Relaxed structures: Ge3Si3N8

One point defect at a time was put into Ge3Si3N8: Si vacancy; Ge vacancy; Si-on-Ge antisite. The perfect cell has 28 atoms. Its lattice was held, and the atoms relaxed.

A neutral Si-on-Ge antisite in Ge3Si3N8 (R3), 28-atom cell, relaxed in PBEsol (VASP):
28
Lattice="0 -5.4117 -3.8368 4.6867 -2.7059 3.8368 -4.6867 -2.7059 3.8368" pbc="T T T"
Ge 0.572 -7.095 -1.429
N 0.051 -5.35 -1.325
Si -2.938 -7.776 -0.457
N 2.01 -3.945 0.101
N 0.237 -7.92 0.185
N -2.295 -4.365 0.177
N 2.627 -6.547 1.002
N -0.326 -2.552 1.028
N -2.357 -7.099 1.084
Si 1.738 -5.083 1.405
Si -1.158 -4.043 1.446
Si -0.619 -7.088 1.456
N -0.012 -5.409 1.576
N 2.068 -9.332 2.107
N -4.386 -5.291 2.115
N 2.379 -1.686 2.082
Ge 2.945 -7.734 2.396
Si -3.495 -6.769 2.401
N -0.324 -7.989 2.942
N 2.39 -4.416 2.912
N -2.059 -3.827 2.946
Si -1.157 -9.484 3.342
Si 4.105 -4.407 3.343
Ge 0.585 -7.151 4.332
Ge -1.779 -5.073 4.298
Ge 1.198 -4.063 4.318
N 0 -5.431 4.452
N 0 -5.427 7.32
